Relaxed structures: Li2O

The outermost plane of Li on both faces of a (311) film of Li2O was replaced by Na, Cu or Ag. The film has 30 atoms in its cell. They relaxed, at the in-plane lattice that an earlier step gave it.

A (311) film of Li2O, about 14 Å thick, relaxed in PBEsol:
30
Lattice="5.6092 0 0 -0.9349 3.1006 0 0 0 26.1181" pbc="T T F"
Li 0.275 1.774 6.636
O 1.865 2.253 7.038
Li 3.548 2.761 7.35
Li 2.637 0.795 7.682
O 4.725 1.425 8.097
Li 1.018 1.998 8.696
Li 0.052 0.016 9.243
O 1.859 0.561 9.678
Li 3.705 1.117 9.862
Li 1.886 2.26 10.704
O 3.747 2.821 10.94
Li 0.928 0.28 11.347
Li 4.668 1.407 11.989
O 0.931 1.972 12.397
Li 2.815 2.54 12.72
Li 1.859 0.561 13.398
O 3.743 1.129 13.721
Li 0.007 1.693 14.129
Li 3.746 2.821 14.771
O 0.928 0.28 15.178
Li 2.788 0.841 15.414
Li 0.969 1.983 16.256
O 2.815 2.54 16.44
Li 4.622 3.085 16.875
Li 3.656 1.102 17.422
O -0.051 1.676 18.021
Li 2.037 2.305 18.436
Li 1.126 0.34 18.768
O 2.81 0.847 19.081
Li 4.4 1.327 19.482

A (311) film of Li2O, about 14 Å thick, with Na for the outermost Li, relaxed in PBEsol:
30
Lattice="5.6092 0 0 -0.9349 3.1006 0 0 0 25.8463" pbc="T T F"
Na 0.088 1.718 6.02
O 1.956 2.281 6.778
Li 3.552 2.762 7.441
Li 2.652 0.8 7.472
O 4.703 1.418 8.077
Li 0.974 1.985 8.432
Li 0.079 0.024 9.2
O 1.868 0.563 9.489
Li 3.704 1.117 9.75
Li 1.87 2.255 10.507
O 3.743 2.82 10.834
Li 0.95 0.286 11.236
Li 4.669 1.408 11.864
O 0.936 1.973 12.247
Li 2.802 2.536 12.56
Li 1.873 0.565 13.287
O 3.738 1.127 13.599
Li 0.006 1.693 13.982
Li 3.724 2.814 14.61
O 0.931 0.281 15.013
Li 2.805 0.846 15.339
Li 0.97 1.984 16.096
O 2.806 2.537 16.357
Li 4.595 3.077 16.646
Li 3.7 1.116 17.414
O -0.028 1.683 17.77
Li 1.122 0.338 18.405
Li 2.022 2.301 18.375
O 2.718 0.819 19.069
Na 4.587 1.383 19.827

A (311) film of Li2O, about 14 Å thick, with Cu for the outermost Li, relaxed in PBEsol:
30
Lattice="5.6092 0 0 -0.9349 3.1006 0 0 0 25.8463" pbc="T T F"
Li 2.262 0.682 5.519
O 1.821 2.24 6.163
Cu 0.211 1.755 6.79
Li 3.409 2.719 6.994
O 4.474 1.349 7.906
Li 1.656 2.19 8.509
Li 0.15 0.045 8.987
O 1.913 0.577 9.549
Li 3.734 1.126 9.713
Li 1.884 2.259 10.634
O 3.76 2.825 10.781
Li 0.912 0.275 11.17
Li 4.67 1.408 11.843
O 0.927 1.971 12.267
Li 2.833 2.546 12.61
Li 1.841 0.555 13.236
O 3.748 1.13 13.579
Li 0.004 1.692 14.003
Li 3.762 2.825 14.676
O 0.914 0.276 15.065
Li 2.79 0.841 15.212
Li 0.941 1.975 16.133
O 2.761 2.524 16.298
Li 4.524 3.055 16.859
Li 3.019 0.91 17.338
O 0.201 1.752 17.94
Li 1.265 0.381 18.852
Cu 4.463 1.346 19.056
O 2.853 0.86 19.683
Li 2.413 2.419 20.327

A (311) film of Li2O, about 14 Å thick, with Ag for the outermost Li, relaxed in PBEsol:
30
Lattice="5.6092 0 0 -0.9349 3.1006 0 0 0 25.8463" pbc="T T F"
Ag 0.338 1.793 5.911
O 2.057 2.312 6.867
Li 3.764 2.826 7.148
Li 2.786 0.84 7.631
O 4.699 1.417 8.076
Li 0.959 1.98 8.438
Li 0.037 0.011 9.159
O 1.862 0.561 9.494
Li 3.706 1.117 9.79
Li 1.861 2.252 10.511
O 3.739 2.818 10.837
Li 0.939 0.283 11.218
Li 4.671 1.408 11.875
O 0.933 1.973 12.245
Li 2.803 2.536 12.568
Li 1.872 0.564 13.278
O 3.741 1.128 13.602
Li 0.003 1.692 13.971
Li 3.735 2.817 14.629
O 0.936 0.282 15.009
Li 2.814 0.848 15.335
Li 0.968 1.983 16.056
O 2.813 2.539 16.352
Li 4.637 3.089 16.688
Li 3.715 1.12 17.408
O -0.025 1.684 17.77
Li 1.888 2.261 18.215
Li 0.91 0.274 18.698
O 2.617 0.789 18.98
Ag 4.336 1.307 19.936
